Orthorhombic W3MoS6Se2 from first principles

The starting structure is that of WS2 (P6_3/mmc), with 1/4 of the W replaced by Mo and 1/4 of the S replaced by Se in one ordered arrangement.

We optimised the atoms and lattice with plane-wave PBE+D3(BJ) in VASP, keeping the symmetry. We then ran the hybrid B3LYP (VASP) on the result. For comparison we relaxed it with the machine-learned potential PET-MAD-S 1.6+D3(BJ).

Computing times, on virtual CPUs of a shared server
Method | k-points | One run
PBE+D3(BJ) (VASP) | 7×7×7 | 5.3 min on 2 CPUs
MS2 (VASP) | 7×7×7 | 3.6 min on 8 CPUs
B3LYP (VASP) | 4×4×4 | 17 min on 16 CPUs
PET-MAD-S 1.6+D3(BJ) | n/a | under 1 s on 1 CPU
One run is the wall time to compute the 12-atom cell from scratch, at fixed geometry with those k-points, plus any analysis of its bands, orbitals and charges, which differs between methods.

The B3LYP k-mesh misses a band edge, which was reached by a step of 0.25 eV along the PBE+D3(BJ) bands. Spin-orbit coupling is left out of the properties listed below, though the crystal holds W. The formation energy's elemental references include the S8 molecule.

Property | PBE+D3(BJ) | B3LYP | PET-MAD-S 1.6+D3(BJ)
Band gap (eV) | 0.81 | 1.74 | n/a
Formation energy (eV/atom) | −0.862 | n/a | −0.929
Volume per atom (Å³) | 18.03 | n/a | 18.63
Bulk modulus (GPa) | n/a | n/a | 53

In PBE+D3(BJ) the gap is indirect; the conduction edge is mainly Mo d and W d.

At 0 K, PET-MAD-S 1.6+D3(BJ) finds no imaginary vibration in a supercell of 24 atoms.

The crystal is orthorhombic (Imm2). Its primitive cell in POSCAR format:
W3MoS6Se2
1.0
0 -3.1842 0
-5.5082 0 0
-2.7541 1.5921 -12.3327
S Se Mo W
6 2 1 3
Direct
0.5631 0.7708 0.1262
0.6873 0.9789 0.3746
0.4369 0.897 0.8738
0.3127 0.3535 0.6254
0.0633 0.2696 0.1267
0.9367 0.3963 0.8733
0.8205 0.8464 0.6411
0.1795 0.4875 0.3589
0.5 0.1681 0
0 0.6654 0
0.2499 0.0833 0.4999
0.7501 0.5832 0.5001